Relaxed structures: Zn5Sb

In Zn5Sb, every Sb atom was replaced by Si, Ga or Ge. Each began in the structure of Zn5Sb, and the atoms and the lattice relaxed within its symmetry.

Zn5Si (R32), unstable to distortion according to a learned potential, relaxed in PBE (VASP):
{"group": "R32", "cell": {"a": 4.458, "c": 17.186}, "sites": [["Si", "3a", 0, 0, 0], ["Zn", "6c", 0, 0, 0.3019], ["Zn", "9e", 0, 0.668, 0.5]]}

Zn5Ga (R32), unstable to distortion according to a learned potential, relaxed in PBE (VASP):
{"group": "R32", "cell": {"a": 4.516, "c": 16.735}, "sites": [["Ga", "3a", 0, 0, 0], ["Zn", "6c", 0, 0, 0.307], ["Zn", "9e", 0, 0.6693, 0.5]]}

Zn5Ge (R32), held on the lattice of Zn5Sb, relaxed in PBE (VASP):
{"group": "R32", "cell": {"a": 4.49, "c": 20.494}, "sites": [["Ge", "3a", 0, 0, 0], ["Zn", "6c", 0, 0, 0.2931], ["Zn", "9e", 0, 0.6663, 0.5]]}
